Relaxed structures: CsKAu2Cl8

Shear strain was applied to CsKAu2Cl8 between [010] and [001]. The strain is the decrease of the right angle between them, in hundredths of a radian. Indices refer to the conventional cell of the ordered crystal (C2). Only the atoms relaxed in the strained cells.

CsKAu2Cl8 (C2), relaxed in HSE06 (VASP):
{"group": "C2", "cell": {"a": 12.731, "b": 5.979, "c": 10.444, "beta": 101.94}, "sites": [["Au", "4c", 0.2451, 0.2501, 0.738], ["Cl", "4c", 0.0627, 0.2552, 0.6723], ["Cl", "4c", 0.0717, 0.7417, 0.2003], ["Cl", "4c", 0.2311, 0.9729, 0.8849], ["Cl", "4c", 0.242, 0.0333, 0.4051], ["Cs", "2a", 0, 0.2381, 0], ["K", "2b", 0, 0.7558, 0.5]]}

CsKAu2Cl8 (C2), relaxed in PBEsol (VASP):
{"group": "C2", "cell": {"a": 12.388, "b": 5.823, "c": 10.045, "beta": 101.2}, "sites": [["Au", "4c", 0.2466, 0.2493, 0.7385], ["Cl", "4c", 0.06, 0.2556, 0.6694], ["Cl", "4c", 0.0661, 0.741, 0.1968], ["Cl", "4c", 0.2298, 0.9635, 0.8901], ["Cl", "4c", 0.2379, 0.0413, 0.4094], ["Cs", "2a", 0, 0.2379, 0], ["K", "2b", 0, 0.7608, 0.5]]}

CsKAu2Cl8 (C2), relaxed in r2SCAN (VASP):
{"group": "C2", "cell": {"a": 12.526, "b": 5.849, "c": 10.092, "beta": 101.03}, "sites": [["Au", "4c", 0.2467, 0.2496, 0.7385], ["Cl", "4c", 0.0614, 0.2567, 0.6685], ["Cl", "4c", 0.0671, 0.7389, 0.1973], ["Cl", "4c", 0.2291, 0.9589, 0.8874], ["Cl", "4c", 0.237, 0.0467, 0.4061], ["Cs", "2a", 0, 0.2364, 0], ["K", "2b", 0, 0.7619, 0.5]]}

CsKAu2Cl8 (C2), +1.5% shear strain between [010] and [001], relaxed in HSE06 (VASP):
12
Lattice="-5.9868 -0.0453 0.0002 3.0027 1.3006 -6.2327 -0.0775 -10.4285 0.0493" pbc="T T T"
Cs -1.577 -1.338 -6.212
Cl -1.505 -4.916 -5.42
Cl 1.445 0.585 -5.339
Cl -3.183 -3.123 -3.327
Cl -2.861 -8.191 -3.186
Au -1.531 -4.698 -3.149
Au -4.561 -9.71 -3.01
Cl 0.154 -6.232 -2.985
Cl -0.161 -0.798 -2.871
Cl -1.573 -4.523 -0.869
Cl -4.526 -9.49 -0.739
K -1.523 -7.843 0.033

CsKAu2Cl8 (C2), +1.5% shear strain between [010] and [001], relaxed in PBEsol (VASP):
12
Lattice="-5.8234 -0.0436 0 2.9207 1.2244 -6.0767 -0.0754 -10.0461 0.0007" pbc="T T T"
Cs -1.539 -1.317 -6.065
Cl -1.467 -4.788 -5.342
Cl 1.396 0.522 -5.279
Cl -3.154 -2.969 -3.274
Cl -2.731 -7.855 -3.2
Au -1.497 -4.54 -3.075
Au -4.439 -9.369 -3.002
Cl 0.195 -6.072 -2.892
Cl -0.211 -0.835 -2.789
Cl -1.535 -4.339 -0.798
Cl -4.392 -9.123 -0.735
K -1.446 -7.551 -0.005

CsKAu2Cl8 (C2), +1.5% shear strain between [010] and [001], relaxed in r2SCAN (VASP):
12
Lattice="-5.852 -0.0438 0 2.9351 1.2271 -6.1451 -0.0758 -10.0838 -0.0025" pbc="T T T"
Cs -1.555 -1.325 -6.133
Cl -1.466 -4.819 -5.393
Cl 1.39 0.525 -5.323
Cl -3.201 -3.012 -3.324
Cl -2.714 -7.915 -3.245
Au -1.502 -4.558 -3.114
Au -4.459 -9.406 -3.036
Cl 0.233 -6.059 -2.92
Cl -0.238 -0.816 -2.81
Cl -4.407 -9.147 -0.759
Cl -1.554 -4.358 -0.825
K -1.448 -7.579 -0.007

CsKAu2Cl8 (C2), +3% shear strain between [010] and [001], relaxed in HSE06 (VASP):
12
Lattice="-5.9868 -0.0906 0.0004 3.012 1.3232 -6.2328 -0.155 -10.4285 0.0493" pbc="T T T"
Cs -1.586 -1.346 -6.204
Cl -1.543 -4.924 -5.422
Cl 1.443 0.596 -5.339
Cl -3.213 -3.127 -3.324
Cl -2.926 -8.233 -3.191
Au -1.566 -4.708 -3.15
Au -4.633 -9.745 -3.01
Cl 0.113 -6.248 -2.991
Cl -0.161 -0.78 -2.866
Cl -1.601 -4.534 -0.87
Cl -4.593 -9.523 -0.739
K -1.584 -7.864 0.031

CsKAu2Cl8 (C2), +3% shear strain between [010] and [001], relaxed in PBEsol (VASP):
12
Lattice="-5.8234 -0.0873 0 2.9298 1.2462 -6.0767 -0.1508 -10.0461 0.0007" pbc="T T T"
Cs -1.548 -1.325 -6.053
Cl -1.51 -4.799 -5.344
Cl 1.39 0.534 -5.278
Cl -3.186 -2.974 -3.269
Cl -2.791 -7.897 -3.208
Au -1.533 -4.551 -3.077
Au -4.507 -9.402 -3.002
Cl 0.152 -6.089 -2.899
Cl -0.21 -0.816 -2.782
Cl -1.559 -4.348 -0.8
Cl -4.451 -9.156 -0.735
K -1.503 -7.567 -0.01

CsKAu2Cl8 (C2), +3% shear strain between [010] and [001], relaxed in r2SCAN (VASP):
12
Lattice="-5.852 -0.0876 0 2.9441 1.249 -6.1451 -0.1515 -10.0838 -0.0025" pbc="T T T"
Cs -1.563 -1.334 -6.119
Cl -1.511 -4.83 -5.395
Cl 1.385 0.537 -5.321
Cl -2.777 -7.953 -3.252
Cl -3.234 -3.017 -3.319
Au -1.538 -4.568 -3.117
Au -4.527 -9.439 -3.036
Cl 0.192 -6.073 -2.93
Cl -0.235 -0.8 -2.801
Cl -4.467 -9.181 -0.759
Cl -1.576 -4.367 -0.826
K -1.506 -7.594 -0.012

CsKAu2Cl8 (C2), +4.5% shear strain between [010] and [001], relaxed in HSE06 (VASP):
12
Lattice="-5.9868 -0.1359 0.0006 3.0212 1.3459 -6.2329 -0.2326 -10.4285 0.0493" pbc="T T T"
Cs -1.593 -1.354 -6.196
Cl -1.582 -4.931 -5.424
Cl 1.44 0.607 -5.338
Cl -3.243 -3.131 -3.32
Cl -2.991 -8.273 -3.195
Au -1.602 -4.717 -3.152
Au -4.704 -9.779 -3.009
Cl 0.072 -6.263 -2.998
Cl -0.16 -0.764 -2.86
Cl -1.629 -4.547 -0.871
Cl -4.66 -9.556 -0.739
K -1.646 -7.885 0.029

CsKAu2Cl8 (C2), +4.5% shear strain between [010] and [001], relaxed in PBEsol (VASP):
12
Lattice="-5.8234 -0.1309 0 2.9388 1.268 -6.0767 -0.2262 -10.0461 0.0007" pbc="T T T"
Cs -1.555 -1.334 -6.042
Cl -1.553 -4.809 -5.345
Cl 1.385 0.545 -5.277
Cl -3.216 -2.977 -3.265
Cl -2.852 -7.938 -3.215
Au -1.569 -4.56 -3.078
Au -4.575 -9.435 -3.002
Cl 0.109 -6.106 -2.906
Cl -0.208 -0.8 -2.775
Cl -1.582 -4.356 -0.801
Cl -4.512 -9.189 -0.736
K -1.561 -7.583 -0.014

CsKAu2Cl8 (C2), +4.5% shear strain between [010] and [001], relaxed in r2SCAN (VASP):
12
Lattice="-5.852 -0.1314 0 2.9532 1.2709 -6.1451 -0.2273 -10.0838 -0.0025" pbc="T T T"
Cs -1.571 -1.342 -6.105
Cl -1.555 -4.841 -5.397
Cl 1.378 0.547 -5.32
Cl -2.84 -7.993 -3.26
Cl -3.266 -3.022 -3.314
Au -1.574 -4.577 -3.119
Au -4.596 -9.474 -3.035
Cl 0.151 -6.088 -2.939
Cl -0.232 -0.785 -2.792
Cl -4.528 -9.215 -0.759
Cl -1.599 -4.374 -0.829
K -1.565 -7.611 -0.018
